Orthorhombic Er3CrGe2 from first principles

The starting structure is that of Dy3NiSi2 (Pnma), with Dy replaced by Er, Ni replaced by Cr, and Si replaced by Ge.

VASP relaxed the atoms and the lattice in PBE, with PBE PAW potentials (Cr_pv, Ge_d, Er_3), a 520 eV cutoff, Gaussian smearing of 0.1 eV and 2×6×3 k-points along the computed cell's own vectors. The spins are collinear and spin–orbit coupling is left out, so no moment has an orbital part. An atom's moment is the part within a sphere round it, so the atoms' moments needn't add up to the cell's. In a test, such moments on V to Ni lay typically 0.2 to 0.4 μB from measured ordered moments. In a test, a search of spin orders like the one below ended with antiparallel spins for three in four known antiferromagnets, and with parallel ones for seven in eight ferromagnets.

Computing times, on virtual CPUs of a shared Intel Xeon server
Method | k-points | Work | Runs | Total CPU time
PBE (VASP) | 2×6×3 | 1 cell of 24 atoms, relaxed | 11 | 30 h
A total includes any relaxation, mostly from another method's geometry, and further runs for band edges, spin states, other properties or references, whose cells and meshes can differ.

The 4f electrons of Er are frozen in the core, as in Er³⁺, so no computed moment includes theirs. By Hund's rules the free ion has 9 μB, from spin and orbit together, and a crystal's field can lower that. The PBE formation energy is against the pure elements, each relaxed by the same method, and has no fitted corrections. In a test on known compounds, such values lay typically 0.05 eV per atom from measured enthalpies, and over 0.18 in one case of ten. It doesn't show whether the crystal is stable against other compounds.

The crystal is orthorhombic (Pnma). Its 24-atom cell in POSCAR format:
Er3CrGe2
1.0
11.4982 0 0
0 4.3161 0
0 0 10.6822
Cr Ge Er
4 8 12
Direct
0.5993 0.25 0.4274
0.0993 0.25 0.0727
0.4007 0.75 0.5726
0.9007 0.75 0.9274
0.9953 0.25 0.8348
0.4953 0.25 0.6652
0.0047 0.75 0.1652
0.5047 0.75 0.3348
0.8193 0.25 0.5084
0.3193 0.25 0.9916
0.1807 0.75 0.4916
0.6807 0.75 0.0084
0.844 0.25 0.0963
0.344 0.25 0.4037
0.156 0.75 0.9037
0.656 0.75 0.5963
0.5427 0.25 0.1402
0.0427 0.25 0.3598
0.4573 0.75 0.8598
0.9573 0.75 0.6402
0.7339 0.25 0.8175
0.2339 0.25 0.6825
0.2661 0.75 0.1825
0.7661 0.75 0.3175

Spin moments in μB, without the 4f electrons of Er, in the same order of atoms:
PBE: 2.96 2.96 −2.96 −2.96 0.00 0.00 0.00 0.00 −0.02 −0.02 0.02 0.02 −0.13 −0.13 0.13 0.13 −0.06 −0.06 0.06 0.06 0.08 0.08 −0.08 −0.08

Net spin moment of the 24-atom cell, without the 4f electrons of Er: PBE gives 0.00 μB
Formation energy: PBE gives −0.521 eV/atom
Volume: PBE gives 22.09 Å³ per atom

In PBE the state given has antiparallel spins that cancel, and no gap or one of under 0.1 eV. Its spins started with sizes of 3 μB on Cr. The crystal was first relaxed from a start with parallel spins, and two other patterns of signs were then tried at that geometry. The lower lay 30 meV per atom of Cr below the first state, so it was relaxed in its turn and is the one given. The first had parallel spins, with a net moment of 12.10 μB for this cell. An order that wasn't tried may lie lower. The relaxation kept the symmetry of the atoms and their starting spins. Any distortions of under 0.02 Å were then averaged out.